Relaxed structures: Ge3Si5

In Ge3Si5, a fraction x of the Si atoms was replaced by Sn. Every composition used one cell of 8 atoms with 5 of these sites, and the atoms and the lattice relaxed.

Ge3Si5 (I-42m), relaxed in r2SCAN (VASP):
{"group": "I-42m", "cell": {"a": 5.517, "c": 11.034}, "sites": [["Ge", "2a", 0, 0, 0], ["Ge", "4d", 0, 0.5, 0.25], ["Si", "2b", 0, 0, 0.5], ["Si", "8i", 0.2465, 0.2465, 0.6238]]}

Ge3Si5 (I-42m), relaxed in PBEsol (VASP):
{"group": "I-42m", "cell": {"a": 5.512, "c": 11.024}, "sites": [["Ge", "2a", 0, 0, 0], ["Ge", "4d", 0, 0.5, 0.25], ["Si", "2b", 0, 0, 0.5], ["Si", "8i", 0.2465, 0.2465, 0.6238]]}

Ge3SnSi4 (Cm), relaxed in r2SCAN (VASP):
{"group": "Cm", "cell": {"a": 8.003, "b": 7.994, "c": 6.912, "beta": 125.25}, "sites": [["Ge", "2a", 0.0109, 0, 0.9887], ["Ge", "4b", 0.0062, 0.2664, 0.512], ["Si", "2a", 0.3773, 0, 0.2473], ["Si", "2a", 0.4774, 0, 0.9877], ["Si", "4b", 0.3759, 0.2467, 0.7524], ["Sn", "2a", 0.3702, 0.5, 0.2476]]}

Ge3SnSi4 (Cm), relaxed in PBEsol (VASP):
{"group": "Cm", "cell": {"a": 7.993, "b": 7.983, "c": 6.902, "beta": 125.27}, "sites": [["Ge", "2a", 0.011, 0, 0.9884], ["Ge", "4b", 0.0063, 0.2666, 0.5122], ["Si", "2a", 0.3773, 0, 0.2474], ["Si", "2a", 0.4773, 0, 0.9875], ["Si", "4b", 0.3758, 0.2468, 0.7523], ["Sn", "2a", 0.3702, 0.5, 0.2475]]}

Ge3Sn3Si2 (Cm), relaxed in r2SCAN (VASP):
{"group": "Cm", "cell": {"a": 8.403, "b": 8.415, "c": 7.266, "beta": 125.21}, "sites": [["Ge", "2a", 0.0235, 0, 0.0118], ["Ge", "4b", 0.4938, 0.2326, 0.4875], ["Si", "2a", 0.3771, 0, 0.2476], ["Si", "2a", 0.4891, 0, 0.0129], ["Sn", "2a", 0.3712, 0.5, 0.2481], ["Sn", "4b", 0.3757, 0.2468, 0.7524]]}

Ge3Sn3Si2 (Cm), relaxed in PBEsol (VASP):
{"group": "Cm", "cell": {"a": 8.383, "b": 8.396, "c": 7.25, "beta": 125.21}, "sites": [["Ge", "2a", 0.4766, 0.5, 0.9882], ["Ge", "4b", 0.0061, 0.2673, 0.5126], ["Si", "2a", 0.0108, 0.5, 0.9871], ["Si", "2a", 0.123, 0.5, 0.7524], ["Sn", "2a", 0.129, 0, 0.752], ["Sn", "4b", 0.1242, 0.2533, 0.2476]]}

Ge3Sn4Si (I-42m), relaxed in r2SCAN (VASP):
{"group": "I-42m", "cell": {"a": 6.098, "c": 12.197}, "sites": [["Ge", "2a", 0, 0, 0], ["Ge", "4d", 0, 0.5, 0.25], ["Si", "2b", 0, 0, 0.5], ["Sn", "8i", 0.247, 0.247, 0.6239]]}

Ge3Sn4Si (I-42m), relaxed in PBEsol (VASP):
{"group": "I-42m", "cell": {"a": 6.082, "c": 12.167}, "sites": [["Ge", "2a", 0, 0, 0], ["Ge", "4d", 0, 0.5, 0.25], ["Si", "2b", 0, 0, 0.5], ["Sn", "8i", 0.2469, 0.2469, 0.6239]]}

Ge3Sn5 (I-42m), relaxed in r2SCAN (VASP):
{"group": "I-42m", "cell": {"a": 6.24, "c": 12.463}, "sites": [["Ge", "2a", 0, 0, 0], ["Ge", "4d", 0, 0.5, 0.25], ["Sn", "2b", 0, 0, 0.5], ["Sn", "8i", 0.2389, 0.2389, 0.1289]]}

Ge3Sn5 (I-42m), relaxed in PBEsol (VASP):
{"group": "I-42m", "cell": {"a": 6.221, "c": 12.423}, "sites": [["Ge", "2a", 0, 0, 0], ["Ge", "4d", 0, 0.5, 0.25], ["Sn", "2b", 0, 0, 0.5], ["Sn", "8i", 0.2389, 0.2389, 0.1289]]}
